Relaxed structures: ScPdSi

One point defect at a time was put into ScPdSi: Pd vacancy; Sc interstitial. The perfect cell has 27 atoms. Its lattice was held, and the atoms relaxed.

ScPdSi (P31m), relaxed in r2SCAN:
{"group": "P31m", "cell": {"a": 6.571, "c": 3.934}, "sites": [["Pd", "3c", 0, 0.2482, 0.4997], ["Sc", "3c", 0, 0.574, 0], ["Si", "1a", 0, 0, 0.0001], ["Si", "2b", "1/3", "2/3", 0.5004]]}

ScPdSi (P31m), relaxed in PBEsol:
{"group": "P31m", "cell": {"a": 6.519, "c": 3.909}, "sites": [["Pd", "3c", 0, 0.248, 0.5003], ["Sc", "3c", 0, 0.5741, 0], ["Si", "1a", 0, 0, 0.0001], ["Si", "2b", "1/3", "2/3", 0.4995]]}

A neutral Pd vacancy in ScPdSi (P31m), 27-atom cell, relaxed in r2SCAN:
26
Lattice="3.2857 5.6911 -3.9345 3.2857 -5.6911 -3.9345 -6.5715 0 -3.9345" pbc="T T T"
Pd 0.8 -1.428 -9.782
Pd 0.8 1.428 -9.782
Sc -1.428 -2.428 -7.876
Si -0.05 0 -7.874
Sc 2.833 0 -7.939
Sc -1.428 2.428 -7.876
Pd 0.825 -1.406 -5.957
Pd 4.952 0 -6.026
Pd 0.825 1.406 -5.957
Si -0.043 -3.744 -5.898
Si -3.291 -1.887 -5.884
Si 3.275 -1.905 -5.921
Si -3.291 1.887 -5.884
Si 3.275 1.905 -5.921
Si -0.043 3.744 -5.898
Pd -1.62 0 -5.781
Sc 1.884 -3.259 -3.942
Sc -1.393 -2.358 -3.913
Si -6.532 0 -3.946
Sc -3.752 0 -3.856
Si 0.101 0 -3.945
Sc 2.865 0 -3.933
Sc -1.393 2.358 -3.913
Sc 1.884 3.259 -3.942
Pd 0.786 -1.394 -1.964
Pd 0.786 1.394 -1.964

A neutral Pd vacancy in ScPdSi (P31m), 27-atom cell, relaxed in PBEsol:
26
Lattice="3.2596 5.6458 -3.9092 3.2596 -5.6458 -3.9092 -6.5192 0 -3.9092" pbc="T T T"
Pd 0.795 -1.414 -9.727
Pd 0.795 1.414 -9.727
Sc 2.811 0 -7.88
Sc -1.413 -2.406 -7.824
Si -0.045 0 -7.823
Sc -1.413 2.406 -7.824
Pd 4.913 0 -5.975
Si -0.03 -3.726 -5.862
Si 3.25 -1.889 -5.881
Pd 0.815 -1.394 -5.913
Pd 0.815 1.394 -5.913
Si 3.25 1.889 -5.881
Si -0.03 3.726 -5.862
Si -3.266 -1.871 -5.848
Pd -1.604 0 -5.755
Si -3.266 1.871 -5.848
Sc 1.871 -3.232 -3.914
Sc -1.38 -2.348 -3.893
Si -6.491 0 -3.928
Si 0.084 0 -3.908
Sc 2.831 0 -3.908
Sc -1.38 2.348 -3.893
Sc 1.871 3.232 -3.914
Sc -3.726 0 -3.84
Pd 0.78 -1.383 -1.95
Pd 0.78 1.383 -1.95

A neutral Sc interstitial in ScPdSi (P31m), 27-atom cell, relaxed in r2SCAN:
28
Lattice="3.2857 5.6911 -3.9345 3.2857 -5.6911 -3.9345 -6.5715 0 -3.9345" pbc="T T T"
Pd -1.73 -0.025 -9.656
Pd 0.769 1.418 -9.656
Sc -1.629 -2.503 -7.792
Si 0.009 -0.151 -7.847
Sc 2.864 0.092 -7.792
Sc 1.386 -2.537 -7.65
Si 6.341 0.263 -7.701
Sc -1.388 2.269 -7.726
Pd -1.952 -0.201 -6.338
Pd 1.033 1.523 -6.338
Pd -2.562 4.302 -6.092
Si -0.098 -3.758 -5.817
Si -3.486 -1.955 -5.804
Si 3.187 -1.862 -5.817
Si -3.334 1.898 -5.809
Si 3.318 1.974 -5.804
Si -0.094 3.769 -5.809
Pd 0.629 -1.224 -5.544
Sc -0.724 1.119 -4.646
Sc -1.543 -2.263 -3.99
Sc 2.614 0.137 -3.99
Sc 1.737 -3.143 -3.844
Sc -3.839 0.051 -3.823
Sc 1.758 3.282 -3.823
Si 0.289 -0.636 -3.179
Pd -1.741 0.029 -1.971
Pd 0.728 1.454 -1.971
Pd 0.745 -1.425 -1.147

A neutral Sc interstitial in ScPdSi (P31m), 27-atom cell, relaxed in PBEsol:
28
Lattice="3.2596 5.6458 -3.9092 3.2596 -5.6458 -3.9092 -6.5192 0 -3.9092" pbc="T T T"
Pd -1.72 -0.021 -9.589
Pd 0.762 1.412 -9.589
Si 0.017 -0.164 -7.807
Sc -1.614 -2.485 -7.74
Sc 2.842 0.088 -7.74
Si 6.282 0.276 -7.652
Sc -1.372 2.243 -7.674
Sc 1.38 -2.524 -7.615
Pd -1.924 -0.194 -6.295
Pd 1.014 1.502 -6.295
Pd -2.545 4.274 -6.061
Si -0.086 -3.724 -5.776
Si -3.468 -1.929 -5.772
Si 3.152 -1.855 -5.776
Si -3.31 1.887 -5.781
Si 3.288 1.971 -5.772
Si -0.095 3.743 -5.781
Pd 0.622 -1.211 -5.527
Sc -0.722 1.115 -4.58
Sc -1.536 -2.241 -3.969
Sc 2.592 0.143 -3.969
Sc 1.721 -3.115 -3.817
Sc -3.804 0.058 -3.802
Sc 1.735 3.256 -3.802
Si 0.303 -0.659 -3.166
Pd -1.718 0.022 -1.951
Pd 0.723 1.432 -1.951
Pd 0.74 -1.417 -1.123
